Relaxed structures: Rb2LaOsO6

In Rb2LaOsO6, one La atom in 4 was replaced by Sc, Zr or Ba. All runs used one cell of 40 atoms, in which the atoms and the lattice relaxed.

Rb2LaOsO6 (Fm-3m), relaxed in PBEsol (our DFT code):
{"group": "Fm-3m", "cell": {"a": 8.523}, "sites": [["La", "4a", 0, 0, 0], ["O", "24e", 0, 0, 0.2792], ["Os", "4b", 0, 0, 0.5], ["Rb", "8c", 0.25, 0.25, 0.25]]}

Rb2LaOsO6 (Fm-3m), relaxed in BEEF-vdW (VASP):
{"group": "Fm-3m", "cell": {"a": 8.687}, "sites": [["La", "4a", 0, 0, 0], ["O", "24e", 0, 0, 0.2793], ["Os", "4b", 0, 0, 0.5], ["Rb", "8c", 0.25, 0.25, 0.25]]}

Rb2LaOsO6 (Fm-3m), relaxed in r2SCAN+SOC (our DFT code):
{"group": "Fm-3m", "cell": {"a": 8.569}, "sites": [["La", "4a", 0, 0, 0], ["O", "24e", 0, 0, 0.2803], ["Os", "4b", 0, 0, 0.5], ["Rb", "8c", 0.25, 0.25, 0.25]]}

Rb2LaOsO6 (Fm-3m), relaxed in HSE06 (our DFT code):
{"group": "Fm-3m", "cell": {"a": 8.546}, "sites": [["La", "4a", 0, 0, 0], ["O", "24e", 0, 0, 0.2813], ["Os", "4b", 0, 0, 0.5], ["Rb", "8c", 0.25, 0.25, 0.25]]}

Sc substituting for La in Rb2LaOsO6 (Fm-3m), 1 in 4, relaxed in r2SCAN (our DFT code):
{"group": "R3m", "cell": {"a": 11.999, "c": 14.738}, "sites": [["La", "9b", 0.0007, 0.5003, 0.9994], ["O", "9b", 0.0736, 0.1472, 0.4275], ["O", "9b", 0.0942, 0.1883, 0.9061], ["O", "9b", 0.147, 0.0735, 0.5743], ["O", "9b", 0.1719, 0.086, 0.0889], ["O", "18c", 0.0229, 0.2651, 0.7573], ["O", "18c", 0.0952, 0.4106, 0.9042], ["Os", "3a", 0, 0, 0.5011], ["Os", "9b", 0.167, 0.334, 0.8331], ["Rb", "3a", 0, 0, 0.252], ["Rb", "3a", 0, 0, 0.7564], ["Rb", "9b", 0.0034, 0.5017, 0.7484], ["Rb", "9b", 0.1705, 0.3411, 0.5844], ["Sc", "3a", 0, 0, 0.0241]]}

Sc substituting for La in Rb2LaOsO6 (Fm-3m), 1 in 4, relaxed in PBEsol (our DFT code):
{"group": "R3m", "cell": {"a": 11.936, "c": 14.657}, "sites": [["La", "9b", 0.0006, 0.5003, 0.9995], ["O", "9b", 0.074, 0.148, 0.427], ["O", "9b", 0.0937, 0.1873, 0.9067], ["O", "9b", 0.1478, 0.0739, 0.5746], ["O", "9b", 0.1719, 0.0859, 0.0888], ["O", "18c", 0.022, 0.2647, 0.757], ["O", "18c", 0.0948, 0.411, 0.9047], ["Os", "3a", 0, 0, 0.501], ["Os", "9b", 0.1671, 0.3342, 0.833], ["Rb", "3a", 0, 0, 0.2518], ["Rb", "3a", 0, 0, 0.7566], ["Rb", "9b", 0.0035, 0.5018, 0.7484], ["Rb", "9b", 0.1706, 0.3411, 0.5845], ["Sc", "3a", 0, 0, 0.0225]]}

Sc substituting for La in Rb2LaOsO6 (Fm-3m), 1 in 4, relaxed in BEEF-vdW (VASP):
{"group": "R3m", "cell": {"a": 12.183, "c": 14.983}, "sites": [["La", "9b", 0.0005, 0.5003, 0.9992], ["O", "9b", 0.074, 0.1479, 0.4272], ["O", "9b", 0.0946, 0.1892, 0.9051], ["O", "9b", 0.1477, 0.0738, 0.5745], ["O", "9b", 0.1706, 0.0853, 0.089], ["O", "18c", 0.0226, 0.2655, 0.7567], ["O", "18c", 0.095, 0.4112, 0.9044], ["Os", "3a", 0, 0, 0.5009], ["Os", "9b", 0.1671, 0.3342, 0.833], ["Rb", "3a", 0, 0, 0.2536], ["Rb", "3a", 0, 0, 0.7563], ["Rb", "9b", 0.0032, 0.5016, 0.7485], ["Rb", "9b", 0.1707, 0.3413, 0.5845], ["Sc", "3a", 0, 0, 0.0284]]}

Sc substituting for La in Rb2LaOsO6 (Fm-3m), 1 in 4, relaxed in r2SCAN+SOC (our DFT code):
{"group": "R3m", "cell": {"a": 12.002, "c": 14.745}, "sites": [["La", "9b", 0.0007, 0.5003, 0.9995], ["O", "9b", 0.0736, 0.1472, 0.4277], ["O", "9b", 0.0942, 0.1885, 0.9058], ["O", "9b", 0.147, 0.0735, 0.5744], ["O", "9b", 0.1718, 0.0859, 0.0888], ["O", "18c", 0.023, 0.2654, 0.7572], ["O", "18c", 0.0953, 0.4109, 0.9041], ["Os", "3a", 0, 0, 0.5012], ["Os", "9b", 0.167, 0.334, 0.8332], ["Rb", "3a", 0, 0, 0.2523], ["Rb", "3a", 0, 0, 0.7564], ["Rb", "9b", 0.0034, 0.5017, 0.7484], ["Rb", "9b", 0.1706, 0.3412, 0.5845], ["Sc", "3a", 0, 0, 0.0249]]}

Sc substituting for La in Rb2LaOsO6 (Fm-3m), 1 in 4, relaxed in HSE06 (our DFT code):
{"group": "R3m", "cell": {"a": 11.98, "c": 14.731}, "sites": [["La", "9b", 0.0008, 0.5004, 0.9991], ["O", "9b", 0.0733, 0.1465, 0.4279], ["O", "9b", 0.0952, 0.1905, 0.9049], ["O", "9b", 0.1463, 0.0732, 0.5739], ["O", "9b", 0.1719, 0.0859, 0.0896], ["O", "18c", 0.024, 0.2662, 0.7573], ["O", "18c", 0.0957, 0.4107, 0.9036], ["Os", "3a", 0, 0, 0.5011], ["Os", "9b", 0.1671, 0.3342, 0.833], ["Rb", "3a", 0, 0, 0.2533], ["Rb", "3a", 0, 0, 0.7569], ["Rb", "9b", 0.0034, 0.5017, 0.7484], ["Rb", "9b", 0.1709, 0.3417, 0.5846], ["Sc", "3a", 0, 0, 0.0281]]}

Zr substituting for La in Rb2LaOsO6 (Fm-3m), 1 in 4, relaxed in r2SCAN (our DFT code):
{"group": "R3m", "cell": {"a": 11.985, "c": 14.708}, "sites": [["La", "9b", 0.0014, 0.5007, 0.9984], ["O", "9b", 0.0737, 0.1474, 0.4264], ["O", "9b", 0.0906, 0.1812, 0.9087], ["O", "9b", 0.1474, 0.0737, 0.5736], ["O", "9b", 0.1685, 0.0843, 0.0848], ["O", "18c", 0.0214, 0.2623, 0.758], ["O", "18c", 0.0943, 0.4082, 0.9043], ["Os", "3a", 0, 0, 0.5002], ["Os", "9b", 0.0044, 0.5022, 0.5009], ["Rb", "3a", 0, 0, 0.251], ["Rb", "3a", 0, 0, 0.7529], ["Rb", "9b", 0.0021, 0.5011, 0.749], ["Rb", "9b", 0.1687, 0.3374, 0.5839], ["Zr", "3a", 0, 0, 0.0169]]}

Zr substituting for La in Rb2LaOsO6 (Fm-3m), 1 in 4, relaxed in PBEsol (our DFT code):
{"group": "R3m", "cell": {"a": 11.915, "c": 14.615}, "sites": [["La", "9b", 0.0012, 0.5006, 0.9986], ["O", "9b", 0.0741, 0.1482, 0.4259], ["O", "9b", 0.0901, 0.1802, 0.9095], ["O", "9b", 0.1482, 0.0741, 0.5739], ["O", "9b", 0.1693, 0.0846, 0.0851], ["O", "18c", 0.0205, 0.2618, 0.7576], ["O", "18c", 0.0939, 0.4087, 0.9049], ["Os", "3a", 0, 0, 0.5001], ["Os", "9b", 0.0036, 0.5018, 0.5006], ["Rb", "3a", 0, 0, 0.2505], ["Rb", "3a", 0, 0, 0.7531], ["Rb", "9b", 0.0021, 0.5011, 0.749], ["Rb", "9b", 0.1687, 0.3374, 0.5838], ["Zr", "3a", 0, 0, 0.0144]]}

Zr substituting for La in Rb2LaOsO6 (Fm-3m), 1 in 4, relaxed in BEEF-vdW (VASP):
{"group": "R3m", "cell": {"a": 12.172, "c": 14.95}, "sites": [["La", "9b", 0.0012, 0.5006, 0.9985], ["O", "9b", 0.0741, 0.1482, 0.426], ["O", "9b", 0.0909, 0.1818, 0.9079], ["O", "9b", 0.1481, 0.074, 0.5738], ["O", "9b", 0.1664, 0.0832, 0.0839], ["O", "18c", 0.0212, 0.2625, 0.7576], ["O", "18c", 0.0941, 0.4086, 0.9045], ["Os", "3a", 0, 0, 0.5001], ["Os", "9b", 0.0051, 0.5026, 0.5014], ["Rb", "3a", 0, 0, 0.2518], ["Rb", "3a", 0, 0, 0.7526], ["Rb", "9b", 0.0024, 0.5012, 0.7493], ["Rb", "9b", 0.1688, 0.3377, 0.5842], ["Zr", "3a", 0, 0, 0.0204]]}

Zr substituting for La in Rb2LaOsO6 (Fm-3m), 1 in 4, relaxed in r2SCAN+SOC (our DFT code):
{"group": "R3m", "cell": {"a": 11.99, "c": 14.716}, "sites": [["La", "9b", 0.0014, 0.5007, 0.9985], ["O", "9b", 0.0737, 0.1474, 0.4265], ["O", "9b", 0.0906, 0.1812, 0.9085], ["O", "9b", 0.1474, 0.0737, 0.5737], ["O", "9b", 0.1683, 0.0841, 0.0845], ["O", "18c", 0.0216, 0.2626, 0.7579], ["O", "18c", 0.0945, 0.4084, 0.9042], ["Os", "3a", 0, 0, 0.5003], ["Os", "9b", 0.0047, 0.5023, 0.5011], ["Rb", "3a", 0, 0, 0.251], ["Rb", "3a", 0, 0, 0.7529], ["Rb", "9b", 0.0023, 0.5011, 0.7491], ["Rb", "9b", 0.1688, 0.3376, 0.584], ["Zr", "3a", 0, 0, 0.0174]]}

Zr substituting for La in Rb2LaOsO6 (Fm-3m), 1 in 4, relaxed in HSE06 (our DFT code):
{"group": "R3m", "cell": {"a": 11.962, "c": 14.673}, "sites": [["La", "9b", 0.0013, 0.5007, 0.9983], ["O", "9b", 0.0732, 0.1465, 0.4267], ["O", "9b", 0.0912, 0.1824, 0.9084], ["O", "9b", 0.1464, 0.0732, 0.573], ["O", "9b", 0.1681, 0.084, 0.0847], ["O", "18c", 0.0217, 0.2628, 0.7587], ["O", "18c", 0.0943, 0.4079, 0.9037], ["Os", "3a", 0, 0, 0.5001], ["Os", "9b", 0.0039, 0.502, 0.5007], ["Rb", "3a", 0, 0, 0.2505], ["Rb", "3a", 0, 0, 0.7541], ["Rb", "9b", 0.0033, 0.5016, 0.7486], ["Rb", "9b", 0.1696, 0.3392, 0.5844], ["Zr", "3a", 0, 0, 0.0176]]}

Ba substituting for La in Rb2LaOsO6 (Fm-3m), 1 in 4, relaxed in r2SCAN (our DFT code):
{"group": "Pm-3m", "cell": {"a": 8.642}, "sites": [["Ba", "1a", 0, 0, 0], ["La", "3c", 0, 0.5, 0.5], ["O", "6e", 0, 0, 0.2907], ["O", "6f", 0.2817, 0.5, 0.5], ["O", "12h", 0, 0.2203, 0.5], ["Os", "1b", 0.5, 0.5, 0.5], ["Os", "3d", 0, 0, 0.5], ["Rb", "8g", 0.2504, 0.2504, 0.2504]]}

Ba substituting for La in Rb2LaOsO6 (Fm-3m), 1 in 4, relaxed in PBEsol (our DFT code):
{"group": "Pm-3m", "cell": {"a": 8.596}, "sites": [["Ba", "1a", 0, 0, 0], ["La", "3c", 0, 0.5, 0.5], ["O", "6e", 0, 0, 0.289], ["O", "6f", 0.2805, 0.5, 0.5], ["O", "12h", 0, 0.2213, 0.5], ["Os", "1b", 0.5, 0.5, 0.5], ["Os", "3d", 0, 0, 0.5], ["Rb", "8g", 0.2504, 0.2504, 0.2504]]}

Ba substituting for La in Rb2LaOsO6 (Fm-3m), 1 in 4, relaxed in BEEF-vdW (VASP):
{"group": "Pm-3m", "cell": {"a": 8.77}, "sites": [["Ba", "1a", 0, 0, 0], ["La", "3c", 0, 0.5, 0.5], ["O", "6e", 0, 0, 0.2903], ["O", "6f", 0.2808, 0.5, 0.5], ["O", "12h", 0, 0.2214, 0.5], ["Os", "1b", 0.5, 0.5, 0.5], ["Os", "3d", 0, 0, 0.5], ["Rb", "8g", 0.2511, 0.2511, 0.2511]]}

Ba substituting for La in Rb2LaOsO6 (Fm-3m), 1 in 4, relaxed in r2SCAN+SOC (our DFT code):
{"group": "Pm-3m", "cell": {"a": 8.642}, "sites": [["Ba", "1a", 0, 0, 0], ["La", "3c", 0, 0.5, 0.5], ["O", "6e", 0, 0, 0.2906], ["O", "6f", 0.2817, 0.5, 0.5], ["O", "12h", 0, 0.2203, 0.5], ["Os", "1b", 0.5, 0.5, 0.5], ["Os", "3d", 0, 0, 0.5], ["Rb", "8g", 0.2502, 0.2502, 0.2502]]}

Ba substituting for La in Rb2LaOsO6 (Fm-3m), 1 in 4, relaxed in HSE06 (our DFT code):
{"group": "Pm-3m", "cell": {"a": 8.626}, "sites": [["Ba", "1a", 0, 0, 0], ["La", "3c", 0, 0.5, 0.5], ["O", "6e", 0, 0, 0.2928], ["O", "6f", 0.2838, 0.5, 0.5], ["O", "12h", 0, 0.2203, 0.5], ["Os", "1b", 0.5, 0.5, 0.5], ["Os", "3d", 0, 0, 0.5], ["Rb", "8g", 0.2511, 0.2511, 0.2511]]}
